Sr2ZnAsBi (Cmc21)

The starting structure is a calculated one from the Open Quantum Materials Database.

PBEsol: plane-wave DFT (VASP), gave the structure
HSE06: hybrid DFT (VASP), at the PBEsol geometry
PET-OMat-S+D3(BJ): machine-learned potential, relaxed for itself
r2SCAN: meta-GGA DFT (GPAW), relaxed for itself

Computing times, on virtual CPUs of a shared Intel Xeon server
Method | k-points | One run
PBEsol (VASP) | 6×3×6 | not given
r2SCAN (GPAW) | 6×3×6 | 15 min on 8 CPUs
r2SCAN0 (VASP) | 3×2×3 | not given
HSE06 (VASP) | 3×2×3 | not given
PET-OMat-S+D3(BJ) | n/a | under 1 s on 1 CPU
One run is the wall time to compute the 10-atom cell from scratch, at fixed geometry with those k-points, plus any analysis of its bands, orbitals and charges, which differs between methods.

Spin-orbit coupling is left out of the properties listed below, though the crystal holds Bi.

data_Sr2ZnAsBi
_symmetry_space_group_name_H-M 'Cmc21'
_symmetry_Int_Tables_number 36
_cell_length_a 4.446
_cell_length_b 18.497
_cell_length_c 7.305
_cell_angle_alpha 90
_cell_angle_beta 90
_cell_angle_gamma 90
loop_
_atom_site_label
_atom_site_fract_x
_atom_site_fract_y
_atom_site_fract_z
Zn1 0 0.6255 0.4054
As1 0 0.4291 0.2087
Sr1 0 0.0098 0.9788
Sr2 0 0.1925 0.7281
Bi1 0 0.1666 0.2239

Property | Method and value
Band gap (eV) | PBEsol gives 0.03, HSE06 gives 0.61, r2SCAN gives 0.38
Formation energy (eV/atom) | PBEsol gives −0.825, PET-OMat-S+D3(BJ) gives −0.810, r2SCAN gives −1.010
Volume per atom (Å³) | PBEsol gives 30.04, PET-OMat-S+D3(BJ) gives 30.13, r2SCAN gives 31.14
Bulk modulus (GPa) | PBEsol gives 36, PET-OMat-S+D3(BJ) gives 36
Harmonic-mean electron mass (m_e) | r2SCAN gives 0.541
Harmonic-mean hole mass (m_e) | r2SCAN gives 0.15
Shear modulus (GPa) | PBEsol gives 24, PET-OMat-S+D3(BJ) gives 26
Debye temperature from elasticity (K) | PBEsol gives 217, PET-OMat-S+D3(BJ) gives 223

At 0 K, PBEsol finds no imaginary vibration at the zone centre.